Relaxed structures: WSi2

The outermost plane of Si on both faces of a (001) film of WSi2 was replaced by Ge or As. The film has 9 atoms in its cell. They relaxed, at the in-plane lattice that an earlier step gave it.

A (001) film of WSi2, about 12 Å thick, with Ge for the outermost Si, relaxed in PBE (Quantum ESPRESSO):
9
Lattice="3.2286 0 0 0 3.2286 0 0 0 23.3458" pbc="T T F"
Ge 0 0 6.291
W 1.614 1.614 7.786
Si 0 0 9.013
Si 1.614 1.614 10.357
W 0 0 11.673
Si 1.614 1.614 12.988
Si 0 0 14.333
W 1.614 1.614 15.56
Ge 0 0 17.055
